Computed properties of Cs2RbTcO4 (I-42m)

This crystal was built from Cs3ReO4 (I-42m) by replacing Re by Tc, then replacing 33.3% of the Cs by Rb in an ordered pattern.

The geometry is from HSE06 (VASP, 520 eV cutoff) under symmetry constraints. Single-point runs followed with rSCAN (Quantum ESPRESSO) and the hybrid TPSSh (VASP). Values from r2SCAN (VASP) follow a separate relaxation.

Computing times, on virtual CPUs of a shared Intel Xeon server
Method | k-points | One run
HSE06 (VASP) | 3×3×3 | not given
r2SCAN (VASP) | 5×5×5 | not given
rSCAN (Quantum ESPRESSO) | 5×5×5 | 6.6 min on 8 CPUs
TPSSh (VASP) | 3×3×3 | not given
One run is the wall time to compute the 8-atom cell from scratch, at fixed geometry with those k-points, plus any analysis of its bands, orbitals and charges, which differs between methods. Semilocal runs correct the energies, forces and stresses of HSE06 (VASP) for a coarse k-mesh, and a single run's time leaves them out.

A machine-learned potential finds that this structure, once disturbed, distorts and gains at least 5 meV per atom. The TPSSh k-mesh misses a band edge, which was reached by a step of 0.20 eV along the r2SCAN bands. TPSSh is a global hybrid on the meta-GGA TPSS. The HSE06 k-mesh is coarse, which can put its gap about 0.05 eV off.

{"space_group": "I-42m (No. 121)", "abc_angstrom": [6.417, 6.417, 9.448], "angles": [90, 90, 90], "sites": [["O", "8i", 0.1867, 0.1867, 0.437], ["Rb", "2a", 0, 0, 0], ["Cs", "4d", 0, 0.5, 0.25], ["Tc", "2b", 0, 0, 0.5]]}

Cs has 4 O at 2.93 Å; Rb has 4 O at 2.91 Å; Tc has 4 O at 1.80 Å.

Method | Band gap (eV) | Formation energy (eV/atom) | Volume per atom (Å³) | Harmonic-mean electron mass (m_e)
HSE06 | 2.28 | −1.557 | 24.32 | 1.336
r2SCAN | 1.32 | −1.720 | 23.70 | 1.517
rSCAN | 1.06 | n/a | n/a | n/a
TPSSh | 1.84 | n/a | n/a | n/a

In HSE06 the gap is indirect. The machine-learned potential MACE-MPA-0 has no result, as it relaxes the crystal to another structure. PBEsol+DMFT in the program w2dynamics has no result, as its Monte Carlo chains stayed in different states.

At 0 K, PBEsol in the program VASP finds no imaginary vibration at the zone centre.